Computed properties of V6ZnSb (Pm-3)

V6ZnSb was modelled from V6SnSb (Pm-3) by replacing Sn by Zn.

Our DFT code relaxed the cell in r2SCAN, with our DFT code's soft PAW datasets, plane waves to 500 eV, Gaussian smearing of 0.1 eV. A copy was also relaxed with the hybrid HSE06 (our DFT code), PBEsol (our DFT code) and the hybrid HSEsol+SOC (our DFT code).

Computing times, on virtual CPUs of a shared AMD EPYC server
Method | k-points | One run
r2SCAN (our DFT code) | 7×7×7 | 24 s on 1 CPU
r2SCAN (GPAW) | 7×7×7 | not given
PBEsol (our DFT code) | 7×7×7 | 14 s on 1 CPU
r2SCAN+SOC (our DFT code) | 7×7×7 | 46 s on 1 CPU
HSE06 (our DFT code) | 6×6×6 | 45 s on 4 CPUs
HSEsol+SOC (our DFT code) | 6×6×6 | 2.4 min on 12 CPUs
PBEsol+DMFT (w2dynamics) | 10×10×10 | not given
One run is the wall time to compute the 8-atom cell from scratch, at fixed geometry with those k-points, plus any analysis of its bands, orbitals and charges, which differs between methods. DMFT's k-points and times are for primitive cells, which can have fewer atoms, and one run covers its bands and all the iterations of its loop.

HSE06 tends to make a metal's bands too wide and its moments too large, so a GGA is often nearer to measurement. HSEsol+SOC tends to make a metal's bands too wide and its moments too large, so a GGA is often nearer to measurement. HSEsol is HSE06's screened hybrid on PBEsol in place of PBE. The density of states is a broadened average over interpolated bands, and can be 20% or more from the value at the Fermi level itself.

The crystal is cubic (Pm-3). Its primitive cell in extended XYZ format, in Å:
8
Lattice="4.8348 0 0 0 4.8348 0 0 0 4.8348" pbc="T T T"
V 1.178 0 2.417
V 3.657 0 2.417
V 2.417 1.178 0
V 2.417 3.657 0
V 0 2.417 1.178
V 0 2.417 3.657
Zn 0 0 0
Sb 2.417 2.417 2.417

Property | Method and value
Formation energy (eV/atom) | r2SCAN gives −0.085, HSE06 gives −0.093, PBEsol gives −0.073
Volume per atom (Å³) | r2SCAN gives 14.13, HSE06 gives 13.97, PBEsol gives 13.83, HSEsol+SOC gives 13.59
Density of states at E_F (states/eV per atom) | r2SCAN gives 1.59, HSE06 gives 1.08, PBEsol gives 1.72, HSEsol+SOC gives 1.05
Highest phonon at Γ (cm⁻¹) | PBEsol gives 273

It has no band gap in r2SCAN, and the states at the Fermi level are mainly V d. It has none in HSE06 or HSEsol+SOC either. SOGGA11 in the program VASP disagrees on the volume per atom, giving 15.20 Å³. Dynamical mean-field theory (PBEsol+DMFT in w2dynamics; U = 4.9 eV and J = 0.64 eV on V d; a static U of 2 eV on Sb p) describes the paramagnet at 600 K. Such results depend on U and J, and some true Mott insulators stay metals. The paramagnet is a Fermi liquid. It has a mass enhancement of 1.4 and no large unscreened d moment.

At 0 K, PBEsol finds an imaginary vibration in a supercell of 216 atoms, which may only come from too few k-points.